Relaxed structures: Hf3SnSe2S6

Sheets with different numbers of (001) layers were taken from layered Hf3SnSe2S6, stacked as in the bulk. Indices refer to the conventional cell of the ordered crystal (C2/m). On the hexagonal axes of the simpler crystal in which S and Se, and Hf and Sn, aren't told apart, (001) is of the type {0001}. Each sheet stands free in vacuum, and its atoms and in-plane lattice relaxed.

Hf3SnSe2S6 (C2/m), relaxed in PBE+D3(BJ):
{"group": "C2/m", "cell": {"a": 12.655, "b": 7.379, "c": 5.856, "beta": 90.61}, "sites": [["Hf", "2a", 0, 0, 0], ["Hf", "4e", 0.25, 0.25, 0], ["S", "4i", 0.1693, 0, 0.2443], ["S", "8j", 0.0841, 0.2438, 0.7534], ["Se", "4i", 0.1688, 0.5, 0.2797], ["Sn", "2b", 0, 0.5, 0]]}

A sheet of Hf3SnSe2S6 (C2/m), 1 layer, relaxed in r2SCAN+D3(BJ):
12
Lattice="7.3512 -0.0061 0 -3.6255 6.395 0 0 0 16.2773" pbc="T T F"
Se 1.869 5.331 6.51
S 0.032 2.122 6.734
S 3.69 2.155 6.707
S -1.821 5.317 6.707
Hf 0 0 8.139
Sn 3.676 -0.003 8.139
Hf -1.813 3.198 8.139
Hf 1.863 3.194 8.139
S 3.694 4.267 9.543
S 5.547 1.072 9.57
S 0.036 4.234 9.57
Se 1.857 1.058 9.768

A sheet of Hf3SnSe2S6 (C2/m), 1 layer, relaxed in PBE+D3(BJ):
12
Lattice="7.3341 -0.0227 0 -3.6315 6.372 0 0 0 16.2773" pbc="T T F"
Se 1.87 5.291 6.482
S 0.023 2.114 6.709
S 3.673 2.154 6.687
S -1.846 5.289 6.687
Hf 0 0 8.139
Sn 3.667 -0.011 8.139
Hf -1.816 3.186 8.139
Hf 1.851 3.175 8.139
S 5.548 1.06 9.59
S 0.03 4.196 9.59
S 3.68 4.235 9.569
Se 1.832 1.059 9.795

A sheet of Hf3SnSe2S6 (C2/m), 2 layers, relaxed in r2SCAN+D3(BJ):
24
Lattice="7.3456 -0.004 0 -3.6209 6.3911 0 0 0 22.1349" pbc="T T F"
Se 1.872 5.327 6.414
S 0.033 2.121 6.64
S 3.689 2.161 6.611
S -1.823 5.31 6.611
Hf 0 0.002 8.049
Sn 3.673 -0.002 8.032
Hf -1.808 3.194 8.046
Hf 1.861 3.193 8.049
S 5.543 1.075 9.474
S 0.036 4.231 9.474
S 3.693 4.266 9.458
Se 1.861 1.055 9.665
Se 1.92 5.3 12.47
S 0.088 2.089 12.677
S 3.745 2.124 12.661
S -1.763 5.279 12.661
Hf -1.757 3.164 14.089
Hf 1.92 3.162 14.086
Hf -3.565 6.357 14.086
Sn 0.108 6.356 14.103
S 5.603 1.044 15.524
S 0.092 4.194 15.524
S 3.748 4.234 15.495
Se 1.908 1.027 15.721

A sheet of Hf3SnSe2S6 (C2/m), 2 layers, relaxed in PBE+D3(BJ):
24
Lattice="7.3204 -0.0088 0 -3.6126 6.3669 0 0 0 22.1349" pbc="T T F"
Se 1.875 5.297 6.448
S 0.027 2.115 6.676
S 3.673 2.162 6.655
S -1.831 5.284 6.655
Hf -0.002 0.003 8.108
Hf -1.805 3.183 8.107
Hf 1.85 3.179 8.108
Sn 0.049 6.362 8.099
S 3.675 4.247 9.538
S 5.541 1.077 9.558
S 0.033 4.193 9.558
Se 1.842 1.056 9.751
Se 1.921 5.27 12.384
S 0.089 2.078 12.597
S 3.731 2.132 12.577
S -1.777 5.249 12.577
Hf 1.913 3.146 14.027
Hf -1.752 3.152 14.028
Hf -3.555 6.331 14.027
Sn 0.102 6.331 14.036
S 5.595 1.041 15.48
S 0.09 4.164 15.48
S 3.737 4.211 15.459
Se 1.889 1.029 15.687
